Relaxed structures: GaAl5P6

One point defect at a time was put into GaAl5P6: P vacancy (site 6 of 6); Al interstitial; P interstitial. The perfect cell has 24 atoms. Its lattice was held, and the atoms relaxed.

A neutral P vacancy (site 6 of 6) in GaAl5P6 (Pm), 24-atom cell, relaxed in PBEsol (Quantum ESPRESSO):
23
Lattice="-6.6882 3.8656 0.0022 6.6882 3.8656 -0.0022 0.0031 3.8656 -9.4604" pbc="T T T"
Al 3.458 5.798 -9.058
P -0.012 3.858 -7.124
P -3.351 5.798 -7.126
P -0.012 7.739 -7.124
Al 4.381 7.644 -6.461
Al -2.307 7.818 -6.459
Al 1.031 5.798 -6.257
Al 1.12 9.664 -6.32
P -2.252 3.838 -4.042
P -2.252 7.759 -4.042
P -5.574 5.798 -3.944
P 1.128 5.798 -3.873
Al -1.168 5.798 -3.198
Al 5.561 5.798 -3.181
Al 2.256 3.83 -3.106
Al -4.432 3.901 -3.104
P -1.107 1.933 -0.809
P -1.128 5.798 -0.766
P 2.306 3.782 -0.708
P -4.382 3.949 -0.706
Ga -6.647 3.866 -0.037
Ga 0.041 3.865 -0.039
Al 3.336 5.798 -0.023

A neutral Al interstitial in GaAl5P6 (Pm), 24-atom cell, relaxed in PBEsol (Quantum ESPRESSO):
25
Lattice="-6.6882 3.8656 0.0022 6.6882 3.8656 -0.0022 0.0031 3.8656 -9.4604" pbc="T T T"
Al 3.253 5.751 -9.457
Al 3.253 9.706 -9.457
Ga 0.007 3.863 -9.441
Ga -0.058 7.728 -9.292
P -0.068 3.863 -7.102
P -3.427 5.784 -7.116
P 3.261 5.807 -7.118
P -0.066 7.728 -6.956
Al -2.33 7.728 -6.406
Al 4.391 7.728 -6.362
Al 1.05 5.775 -6.308
Al 1.05 9.682 -6.308
P -2.318 3.863 -3.998
P -5.623 5.789 -3.958
P 1.065 5.802 -3.96
P -2.301 7.728 -4.02
Al -1.153 1.988 -3.226
Al 2.104 3.863 -3.192
Al -1.153 5.737 -3.226
Al 2.165 7.728 -3.183
Al 4.394 3.863 -1.614
P -1.173 1.965 -0.812
P -4.519 3.863 -0.84
P 2.132 3.863 -0.793
P -1.173 5.76 -0.812

A neutral P interstitial in GaAl5P6 (Pm), 24-atom cell, relaxed in PBEsol (Quantum ESPRESSO):
25
Lattice="-6.6882 3.8656 0.0022 6.6882 3.8656 -0.0022 0.0031 3.8656 -9.4604" pbc="T T T"
Ga -0.017 7.631 -9.459
Al -3.427 9.589 -9.403
P 0.777 4.673 -8.51
P -3.274 5.779 -7.185
P 3.43 5.777 -7.065
P 0.036 7.656 -7.09
P 0.162 3.77 -6.651
Al 4.507 7.732 -6.395
Al -2.187 7.694 -6.314
Al 1.236 5.82 -6.17
Al 1.257 9.485 -6.244
P -2.324 3.927 -4.083
P -2.26 7.701 -3.965
P -5.604 5.759 -3.909
P 1.106 5.815 -3.832
Al 5.474 5.867 -3.387
Al 2.203 3.836 -3.181
Al -1.16 5.753 -3.198
Al -4.488 3.872 -3.109
P -1.361 2.116 -1.08
P -1.252 5.63 -0.854
P -4.515 3.796 -0.755
P 2.181 3.762 -0.817
Ga -0.396 7.747 -0.808
Al 3.243 5.709 -0.059
